Relaxed structures: Ba2InTaO6

In Ba2InTaO6, every Ta atom was replaced by V, Nb or Sb. Each began in the structure of Ba2InTaO6, and the atoms and the lattice relaxed within its symmetry.

Ba2InTaO6 (Fm-3m), relaxed in r2SCAN (VASP):
{"group": "Fm-3m", "cell": {"a": 8.314}, "sites": [["Ba", "8c", 0.25, 0.25, 0.25], ["In", "4a", 0, 0, 0], ["O", "24e", 0, 0, 0.2603], ["Ta", "4b", 0, 0, 0.5]]}

Ba2InVO6 (Fm-3m), relaxed in PBEsol (VASP):
{"group": "Fm-3m", "cell": {"a": 8.08}, "sites": [["Ba", "8c", 0.25, 0.25, 0.25], ["In", "4a", 0, 0, 0], ["O", "24e", 0, 0, 0.2667], ["V", "4b", 0, 0, 0.5]]}

Ba2InNbO6 (Fm-3m), relaxed in r2SCAN (VASP):
{"group": "Fm-3m", "cell": {"a": 8.311}, "sites": [["Ba", "8c", 0.25, 0.25, 0.25], ["In", "4a", 0, 0, 0], ["Nb", "4b", 0, 0, 0.5], ["O", "24e", 0, 0, 0.2604]]}

Ba2InSbO6 (Fm-3m), relaxed in r2SCAN (VASP):
{"group": "Fm-3m", "cell": {"a": 8.296}, "sites": [["Ba", "8c", 0.25, 0.25, 0.25], ["In", "4a", 0, 0, 0], ["O", "24e", 0, 0, 0.2601], ["Sb", "4b", 0, 0, 0.5]]}

Ba2InSbO6 (Fm-3m), relaxed in PBEsol (VASP):
{"group": "Fm-3m", "cell": {"a": 8.273}, "sites": [["Ba", "8c", 0.25, 0.25, 0.25], ["In", "4a", 0, 0, 0], ["O", "24e", 0, 0, 0.2591], ["Sb", "4b", 0, 0, 0.5]]}

Ba2InVO6 (Fm-3m), held on the lattice of Ba2InTaO6, relaxed in r2SCAN (VASP):
{"group": "Fm-3m", "cell": {"a": 8.314}, "sites": [["Ba", "8c", 0.25, 0.25, 0.25], ["In", "4a", 0, 0, 0], ["O", "24e", 0, 0, 0.2681], ["V", "4b", 0, 0, 0.5]]}

Ba2InVO6 (Fm-3m), held on the lattice of Ba2InTaO6, relaxed in PBEsol (VASP):
{"group": "Fm-3m", "cell": {"a": 8.276}, "sites": [["Ba", "8c", 0.25, 0.25, 0.25], ["In", "4a", 0, 0, 0], ["O", "24e", 0, 0, 0.268], ["V", "4b", 0, 0, 0.5]]}
